Relaxed structures: LaSb

In LaSb, every Sb atom was replaced by P, As or Bi. Each began in the structure of LaSb, and the atoms and the lattice relaxed within its symmetry.

LaBi (Fm-3m), held on the lattice of LaSb, relaxed in PBEsol (GPAW):
{"group": "Fm-3m", "cell": {"a": 6.449}, "sites": [["Bi", "4b", 0, 0, 0.5], ["La", "4a", 0, 0, 0]]}
